HfGeSi2O8 (P3)

This crystal was derived from SnGeSi2O8 (P3; itself made from SiO2 by substitution) by replacing Sn by Hf.

We optimised the atoms and lattice with plane-wave r2SCAN in VASP, keeping the symmetry. For comparison we relaxed it with PBE (VASP) and the machine-learned potential MACE-MPA-0.

Computing times, on virtual CPUs of a shared server
Method | k-points | One run
r2SCAN (VASP) | 7×7×4 | not given
r2SCAN (GPAW) | 7×7×4 | 30 min on 8 CPUs
PBE (VASP) | 7×7×4 | not given
MACE-MPA-0 | n/a | under 1 s on 1 CPU
One run is the wall time to compute the 12-atom cell from scratch, at fixed geometry with those k-points, plus any analysis of its bands, orbitals and charges, which differs between methods.

A machine-learned potential finds that this structure, once disturbed, distorts and gains at least 6 meV per atom.

Trigonal, P3 (No. 143), with a = 5.280 Å, c = 9.247 Å
O 3d (0.0748, 0.3204, 0.994), 3d (0.3013, 0.3652, 0.514), 1b (1/3, 2/3, 0.749), 1a (0, 0, 0.227)
Si 1b (1/3, 2/3, 0.576), 1a (0, 0, 0.052)
Ge 1b (1/3, 2/3, 0.935)
Hf 1a (0, 0, 0.436)

Hf has 4 O at 1.92 to 1.94 Å; Si has 4 O at 1.60 to 1.62 Å; Ge has 4 O at 1.72 to 1.73 Å.

At 0 K, MACE-MPA-0 finds it unstable, with imaginary vibration at the zone centre (down to 32i cm⁻¹).

Method | Band gap (eV) | Formation energy (eV/atom) | Volume per atom (Å³) | Harmonic-mean electron mass (m_e)
r2SCAN | 5.22 | −2.822 | 18.61 | 0.615
PBE | 4.39 | −2.614 | 19.22 | 0.674
MACE-MPA-0 | n/a | n/a | 18.82 | n/a

In r2SCAN the gap is nearly direct; the valence edge is mainly O p; the conduction edge is mainly O s and Ge s.